Relaxed structures: RuAl

In RuAl, every Al atom was replaced by Ti, Cu or Nb. Each began in the structure of RuAl, and the atoms and the lattice relaxed within its symmetry.

RuTi (Pm-3m), relaxed in LDA (VASP):
{"group": "Pm-3m", "cell": {"a": 3.023}, "sites": [["Ru", "1b", 0.5, 0.5, 0.5], ["Ti", "1a", 0, 0, 0]]}

RuCu (Pm-3m), unstable to distortion according to a learned potential, relaxed in LDA (VASP):
{"group": "Pm-3m", "cell": {"a": 2.894}, "sites": [["Cu", "1a", 0, 0, 0], ["Ru", "1b", 0.5, 0.5, 0.5]]}

RuNb (Pm-3m), unstable to distortion according to a learned potential, relaxed in LDA (VASP):
{"group": "Pm-3m", "cell": {"a": 3.121}, "sites": [["Nb", "1a", 0, 0, 0], ["Ru", "1b", 0.5, 0.5, 0.5]]}

RuCu (Pm-3m), held on the lattice of RuAl, relaxed in LDA (VASP):
{"group": "Pm-3m", "cell": {"a": 2.958}, "sites": [["Cu", "1a", 0, 0, 0], ["Ru", "1b", 0.5, 0.5, 0.5]]}
